Crystal record: Nb3MoCo12 (P4/mmm)

The starting structure is that of NbCo3 (Pm-3m), with 1/4 of the Nb replaced by Mo in one ordered arrangement.

We optimised the atoms and lattice with plane-wave PBE in VASP, keeping the symmetry. We then ran rSCAN (Quantum ESPRESSO) on the result. For comparison we relaxed it with the machine-learned potential SevenNet-0.

Computing times, on virtual CPUs of a shared server
Method | k-points | One run
PBE (VASP) | 5×5×9 | not given
rSCAN (Quantum ESPRESSO) | 5×5×9 | 10 min on 12 CPUs
SevenNet-0 | n/a | under 1 s on 1 CPU
One run is the wall time to compute the 16-atom cell from scratch, at fixed geometry with those k-points, plus any analysis of its bands, orbitals and charges, which differs between methods.

The density of states is a broadened average over interpolated bands, and can be 20% or more from the value at the Fermi level itself. The properties listed below are for a state with no moment on Co.

data_Nb3MoCo12
_symmetry_space_group_name_H-M 'P4/mmm'
_symmetry_Int_Tables_number 123
_cell_length_a 7.238
_cell_length_b 7.238
_cell_length_c 3.615
_cell_angle_alpha 90
_cell_angle_beta 90
_cell_angle_gamma 90
loop_
_atom_site_label
_atom_site_fract_x
_atom_site_fract_y
_atom_site_fract_z
Co1 0.2492 0.5 0.5
Co2 0 0.2445 0.5
Co3 0.2467 0.2467 0
Nb1 0 0.5 0
Nb2 0.5 0.5 0
Mo1 0 0 0

At 0 K, SevenNet-0 finds no imaginary vibration in a supercell of 32 atoms.

Formation energy (eV/atom): PBE gives −0.142, SevenNet-0 gives −0.121
Volume per atom (Å³): PBE gives 11.84, SevenNet-0 gives 12.06
Bulk modulus (GPa): SevenNet-0 gives 225
Density of states within 0.4 eV of E_F (states/eV per atom): PBE gives 1.02, rSCAN gives 0.93

It has no band gap in PBE, and the states at the Fermi level are mainly Co d.